Relaxed structures: Sn2Si4CGe5

The amount of Sb in Sn2Si4CGe5 was varied, by putting it in place of one Sn atom (next to 4 Ge) in cells of 48 and 24 atoms. In each cell the atoms and the lattice relaxed.

Sn2Si4CGe5 (R3), relaxed in r2SCAN+SOC:
{"group": "R3", "cell": {"a": 6.715, "c": 19.493}, "sites": [["C", "3a", 0, 0, 0.8223], ["Ge", "3a", 0, 0, 0.1734], ["Ge", "3a", 0, 0, 0.489], ["Ge", "9b", 0.0117, 0.3405, 0.0065], ["Si", "3a", 0, 0, 0.2988], ["Si", "9b", 0.0081, 0.2899, 0.7951], ["Sn", "3a", 0, 0, 0.6197], ["Sn", "3a", 0, 0, 0.9421]]}

Sn2Si4CGe5 (R3), relaxed in HSEsol:
{"group": "R3", "cell": {"a": 6.661, "c": 19.327}, "sites": [["C", "3a", 0, 0, 0.1773], ["Ge", "3a", 0, 0, 0.5118], ["Ge", "3a", 0, 0, 0.826], ["Ge", "9b", 0.0052, 0.3439, 0.3269], ["Si", "3a", 0, 0, 0.7005], ["Si", "9b", 0.0526, 0.3765, 0.8713], ["Sn", "3a", 0, 0, 0.0588], ["Sn", "3a", 0, 0, 0.3809]]}

Sn2Si4CGe5 (R3), relaxed in HSE06:
{"group": "R3", "cell": {"a": 6.712, "c": 19.465}, "sites": [["C", "3a", 0, 0, 0.1774], ["Ge", "3a", 0, 0, 0.5115], ["Ge", "3a", 0, 0, 0.8262], ["Ge", "9b", 0.0048, 0.3274, 0.6603], ["Si", "3a", 0, 0, 0.7006], ["Si", "9b", 0.0526, 0.3771, 0.8714], ["Sn", "3a", 0, 0, 0.0586], ["Sn", "3a", 0, 0, 0.3807]]}

Sb substituting for Sn (next to 4 Ge) in Sn2Si4CGe5 (R3), 12.5% Sb, relaxed in r2SCAN:
{"group": "R3", "cell": {"a": 13.441, "c": 19.512}, "sites": [["C", "3a", 0, 0, 0.8222], ["C", "9b", 0.0008, 0.5005, 0.822], ["Ge", "3a", 0, 0, 0.173], ["Ge", "3a", 0, 0, 0.4878], ["Ge", "9b", 0.001, 0.8387, 0.3402], ["Ge", "9b", 0.002, 0.3389, 0.34], ["Ge", "9b", 0.0021, 0.8279, 0.6735], ["Ge", "9b", 0.1663, 0.3334, 0.5059], ["Ge", "9b", 0.1667, 0.3335, 0.8224], ["Ge", "9b", 0.1693, 0.6745, 0.6735], ["Sb", "3a", 0, 0, 0.6206], ["Si", "3a", 0, 0, 0.2985], ["Si", "9b", 0.0008, 0.4992, 0.2977], ["Si", "9b", 0.0251, 0.837, 0.1286], ["Si", "9b", 0.0257, 0.3368, 0.1285], ["Si", "9b", 0.1441, 0.1407, 0.7959], ["Si", "9b", 0.1615, 0.6888, 0.1289], ["Sn", "3a", 0, 0, 0.9426], ["Sn", "9b", 0.0015, 0.5011, 0.6198], ["Sn", "9b", 0.0024, 0.5001, 0.9414]]}

Sb substituting for Sn (next to 4 Ge) in Sn2Si4CGe5 (R3), 12.5% Sb, relaxed in PBEsol:
{"group": "R3", "cell": {"a": 13.398, "c": 19.451}, "sites": [["C", "3a", 0, 0, 0.8223], ["C", "9b", 0.0009, 0.5005, 0.8221], ["Ge", "3a", 0, 0, 0.1738], ["Ge", "3a", 0, 0, 0.4858], ["Ge", "9b", 0.0001, 0.4999, 0.487], ["Ge", "9b", 0.0002, 0.4997, 0.1734], ["Ge", "9b", 0.0025, 0.3307, 0.6738], ["Ge", "9b", 0.1613, 0.6691, 0.3405], ["Ge", "9b", 0.1646, 0.161, 0.3401], ["Ge", "9b", 0.1723, 0.6782, 0.6745], ["Sb", "3a", 0, 0, 0.6194], ["Si", "3a", 0, 0, 0.2992], ["Si", "9b", 0.0043, 0.501, 0.2986], ["Si", "9b", 0.0262, 0.8381, 0.1293], ["Si", "9b", 0.027, 0.3378, 0.129], ["Si", "9b", 0.1442, 0.1394, 0.7963], ["Si", "9b", 0.1606, 0.6892, 0.1292], ["Sn", "3a", 0, 0, 0.9416], ["Sn", "9b", 0.0064, 0.5021, 0.9404], ["Sn", "9b", 0.0067, 0.5034, 0.6184]]}

Sb substituting for Sn (next to 4 Ge) in Sn2Si4CGe5 (R3), 12.5% Sb, relaxed in r2SCAN+SOC:
{"group": "R3", "cell": {"a": 13.438, "c": 19.513}, "sites": [["C", "3a", 0, 0, 0.8222], ["C", "9b", 0.0008, 0.5005, 0.822], ["Ge", "3a", 0, 0, 0.173], ["Ge", "3a", 0, 0, 0.4878], ["Ge", "9b", 0.001, 0.8387, 0.3402], ["Ge", "9b", 0.002, 0.3389, 0.34], ["Ge", "9b", 0.0021, 0.8279, 0.6735], ["Ge", "9b", 0.1663, 0.3334, 0.5059], ["Ge", "9b", 0.1667, 0.3335, 0.8225], ["Ge", "9b", 0.1693, 0.6745, 0.6736], ["Sb", "3a", 0, 0, 0.6206], ["Si", "3a", 0, 0, 0.2985], ["Si", "9b", 0.0008, 0.4992, 0.2977], ["Si", "9b", 0.0251, 0.837, 0.1286], ["Si", "9b", 0.0257, 0.3368, 0.1285], ["Si", "9b", 0.1441, 0.1407, 0.7959], ["Si", "9b", 0.1615, 0.6888, 0.1289], ["Sn", "3a", 0, 0, 0.9427], ["Sn", "9b", 0.0015, 0.5011, 0.6198], ["Sn", "9b", 0.0024, 0.5001, 0.9414]]}

Sb substituting for Sn (next to 4 Ge) in Sn2Si4CGe5 (R3), 12.5% Sb, relaxed in HSEsol:
{"group": "R3", "cell": {"a": 13.325, "c": 19.345}, "sites": [["C", "3a", 0, 0, 0.8227], ["C", "9b", 0.0009, 0.5005, 0.8226], ["Ge", "3a", 0, 0, 0.1737], ["Ge", "3a", 0, 0, 0.4871], ["Ge", "9b", 0.0009, 0.8275, 0.6734], ["Ge", "9b", 0.001, 0.8378, 0.3402], ["Ge", "9b", 0.0024, 0.3382, 0.34], ["Ge", "9b", 0.1663, 0.3334, 0.5065], ["Ge", "9b", 0.1668, 0.8332, 0.8215], ["Ge", "9b", 0.1699, 0.6742, 0.6735], ["Sb", "3a", 0, 0, 0.6199], ["Si", "3a", 0, 0, 0.2992], ["Si", "9b", 0.0011, 0.4992, 0.2983], ["Si", "9b", 0.0256, 0.8377, 0.1288], ["Si", "9b", 0.0262, 0.3374, 0.1287], ["Si", "9b", 0.1444, 0.1402, 0.7961], ["Si", "9b", 0.1608, 0.6887, 0.1292], ["Sn", "3a", 0, 0, 0.9417], ["Sn", "9b", 0.0019, 0.5013, 0.6191], ["Sn", "9b", 0.0027, 0.5003, 0.9406]]}

Sb substituting for Sn (next to 4 Ge) in Sn2Si4CGe5 (R3), 12.5% Sb, relaxed in HSE06:
{"group": "R3", "cell": {"a": 13.431, "c": 19.482}, "sites": [["C", "3a", 0, 0, 0.8226], ["C", "9b", 0.0008, 0.5005, 0.8224], ["Ge", "3a", 0, 0, 0.1734], ["Ge", "3a", 0, 0, 0.4873], ["Ge", "9b", 0.0009, 0.8381, 0.3401], ["Ge", "9b", 0.0014, 0.8279, 0.6734], ["Ge", "9b", 0.0021, 0.3384, 0.34], ["Ge", "9b", 0.1663, 0.3334, 0.5063], ["Ge", "9b", 0.1667, 0.3335, 0.8218], ["Ge", "9b", 0.1694, 0.6742, 0.6735], ["Sb", "3a", 0, 0, 0.6201], ["Si", "3a", 0, 0, 0.299], ["Si", "9b", 0.001, 0.4992, 0.2982], ["Si", "9b", 0.0257, 0.8374, 0.1288], ["Si", "9b", 0.0263, 0.3372, 0.1287], ["Si", "9b", 0.1439, 0.1402, 0.7961], ["Si", "9b", 0.1611, 0.689, 0.1292], ["Sn", "3a", 0, 0, 0.942], ["Sn", "9b", 0.0017, 0.5011, 0.6193], ["Sn", "9b", 0.0025, 0.5002, 0.9408]]}

Sb substituting for Sn (next to 4 Ge) in Sn2Si4CGe5 (R3), 25% Sb, relaxed in r2SCAN:
24
Lattice="-6.7216 0 0 -3.3608 -5.821 0 3.3608 -1.9403 13.0287" pbc="T T T"
Si -6.722 -3.881 0.691
Sn -3.361 -1.94 0.905
Sn -3.361 -5.821 1.114
Ge -6.722 -3.881 3.142
C -3.361 -5.821 3.466
Ge -3.361 -1.94 3.462
Si -8.171 -5.784 3.97
Si -4.348 -4.184 3.97
Si -0.924 -1.673 3.97
Ge -7.763 -5.862 6.358
Ge -4.486 -3.792 6.358
Ge -1.195 -1.989 6.358
Si -3.361 -1.94 7.242
Sb -3.361 -5.821 7.425
Sn 0 -3.881 7.689
Ge -3.361 -1.94 9.682
Ge -3.361 -5.821 10.02
C 0 -3.881 10.012
Si -0.911 -5.563 10.527
Si -4.809 -3.828 10.527
Si -1.002 -2.25 10.527
Ge -4.467 -7.683 12.9
Ge -1.195 -5.848 12.9
Ge -4.42 -3.932 12.9

Sb substituting for Sn (next to 4 Ge) in Sn2Si4CGe5 (R3), 25% Sb, relaxed in PBEsol:
24
Lattice="-6.7028 0 0 -3.3514 -5.8048 0 3.3514 -1.9349 12.9757" pbc="T T T"
Si -6.703 -3.87 0.671
Sn -3.351 -1.935 0.931
Sn -3.351 -5.805 1.131
Ge -6.703 -3.87 3.113
C -3.351 -5.805 3.45
Ge -3.351 -1.935 3.494
Si -8.157 -5.754 3.944
Si -4.344 -4.187 3.944
Si -0.904 -1.668 3.944
Ge -7.742 -5.835 6.326
Ge -4.481 -3.787 6.326
Ge -1.182 -1.987 6.326
Si -3.351 -1.935 7.195
Sb -3.351 -5.805 7.42
Sn 0 -3.87 7.674
Ge -3.351 -1.935 9.626
Ge -3.351 -5.805 10.024
C 0 -3.87 9.967
Si -0.891 -5.546 10.472
Si -4.805 -3.803 10.472
Si -1.006 -2.26 10.472
Ge -4.462 -7.669 12.84
Ge -1.181 -5.834 12.84
Ge -4.411 -3.911 12.84

Sb substituting for Sn (next to 4 Ge) in Sn2Si4CGe5 (R3), 25% Sb, relaxed in r2SCAN+SOC:
24
Lattice="-6.7203 0 0 -3.3602 -5.82 0 3.3602 -1.94 13.0281" pbc="T T T"
Si -6.72 -3.88 0.692
Sn -3.36 -1.94 0.905
Sn -3.36 -5.82 1.114
Ge -6.72 -3.88 3.142
C -3.36 -5.82 3.466
Ge -3.36 -1.94 3.462
Si -8.17 -5.783 3.969
Si -4.347 -4.184 3.969
Si -0.924 -1.673 3.969
Ge -7.761 -5.86 6.357
Ge -4.485 -3.791 6.357
Ge -1.195 -1.989 6.357
Si -3.36 -1.94 7.242
Sb -3.36 -5.82 7.425
Sn 0 -3.88 7.688
Ge -3.36 -1.94 9.682
Ge -3.36 -5.82 10.02
C 0 -3.88 10.012
Si -0.911 -5.562 10.527
Si -4.808 -3.828 10.527
Si -1.001 -2.25 10.527
Ge -4.466 -7.682 12.9
Ge -1.195 -5.847 12.9
Ge -4.42 -3.931 12.9

Sb substituting for Sn (next to 4 Ge) in Sn2Si4CGe5 (R3), 25% Sb, relaxed in HSEsol:
24
Lattice="-6.6675 0 0 -3.3337 -5.7742 0 3.3337 -1.9247 12.8983" pbc="T T T"
Si -6.667 -3.849 0.672
Sn -3.334 -1.925 0.912
Sn -3.334 -5.774 1.118
Ge -6.667 -3.849 3.101
C -3.334 -5.774 3.422
Ge -3.334 -1.925 3.45
Si -8.107 -5.728 3.925
Si -4.32 -4.157 3.925
Si -0.907 -1.663 3.925
Ge -7.704 -5.804 6.297
Ge -4.457 -3.77 6.297
Ge -1.174 -1.974 6.297
Si -3.334 -1.925 7.159
Sb -3.334 -5.774 7.366
Sn 0 -3.849 7.623
Ge -3.334 -1.925 9.575
Ge -3.334 -5.774 9.94
C 0 -3.849 9.895
Si -0.895 -5.521 10.413
Si -4.773 -3.789 10.413
Si -1 -2.239 10.413
Ge -4.439 -7.63 12.772
Ge -1.174 -5.803 12.772
Ge -4.388 -3.89 12.772

Sb substituting for Sn (next to 4 Ge) in Sn2Si4CGe5 (R3), 25% Sb, relaxed in HSE06:
24
Lattice="-6.7193 0 0 -3.3596 -5.819 0 3.3596 -1.9397 12.9925" pbc="T T T"
Si -6.719 -3.879 0.678
Sn -3.36 -1.94 0.915
Sn -3.36 -5.819 1.121
Ge -6.719 -3.879 3.127
C -3.36 -5.819 3.449
Ge -3.36 -1.94 3.47
Si -8.174 -5.776 3.954
Si -4.349 -4.191 3.954
Si -0.915 -1.671 3.954
Ge -7.766 -5.853 6.344
Ge -4.487 -3.798 6.344
Ge -1.186 -1.986 6.344
Si -3.36 -1.94 7.213
Sb -3.36 -5.819 7.416
Sn 0 -3.879 7.676
Ge -3.36 -1.94 9.648
Ge -3.36 -5.819 10.007
C 0 -3.879 9.971
Si -0.903 -5.56 10.49
Si -4.813 -3.821 10.49
Si -1.004 -2.257 10.49
Ge -4.469 -7.687 12.866
Ge -1.187 -5.845 12.866
Ge -4.423 -3.925 12.866
